Computed properties of Cs2AuBr (Fm-3m)

The starting structure is a calculated one from the Alexandria database (agm002649235).

Method
VASP relaxed the cell in PBEsol, with PBE PAW potentials (Br, Cs_sv, Au), a 520 eV cutoff, Gaussian smearing of 0.02 eV. That geometry also served for the hybrid HSE06 (Quantum ESPRESSO). A copy was also relaxed with the machine-learned potential PET-MAD-S 1.6.

Computing times, on virtual CPUs of a shared Intel Xeon server
Method | k-points | One run
PBEsol (VASP) | 6×6×6 | not given
r2SCAN (GPAW) | 6×6×6 | 92 s on 2 CPUs
HSE06 (Quantum ESPRESSO) | 3×3×3 | not given
HSEsol (VASP) | 3×3×3 | not given
PET-MAD-S 1.6 | n/a | under 1 s on 1 CPU
One run is the wall time to compute the 4-atom cell from scratch, at fixed geometry with those k-points, plus any analysis of its bands, orbitals and charges, which differs between methods. Semilocal runs correct the energies, forces and stresses of HSEsol (VASP) for a coarse k-mesh, and a single run's time leaves them out.

The HSE06 k-mesh misses a band edge, which was reached by a step of 0.24 eV along the PBEsol bands. The formation energy's elemental references include the Br2 molecule.

Structure
The crystal is cubic (Fm-3m). Its primitive cell in extended XYZ format, in Å:
4
Lattice="0 4.2211 4.2211 4.2211 0 4.2211 4.2211 4.2211 0" pbc="T T T"
Br 4.221 4.221 4.221
Cs 2.111 2.111 2.111
Cs 6.332 6.332 6.332
Au 0 0 0

Stability
At 0 K, PBEsol finds no imaginary vibration at the zone centre.

Properties
Property | Method and value
Band gap (eV) | PBEsol gives 3.01, HSE06 gives 3.70
Formation energy (eV/atom) | PBEsol gives −1.022, PET-MAD-S 1.6 gives −1.229
Volume per atom (Å³) | PBEsol gives 37.61, PET-MAD-S 1.6 gives 40.00
Mean static permittivity | PBEsol gives 8.5
Bulk modulus (GPa) | PBEsol gives 15, PET-MAD-S 1.6 gives 14
Harmonic-mean electron mass (m_e) | PBEsol gives 0.366

In PBEsol the gap is indirect; the valence edge is mainly Au s and Br p; the conduction edge is mainly Au p and Cs d.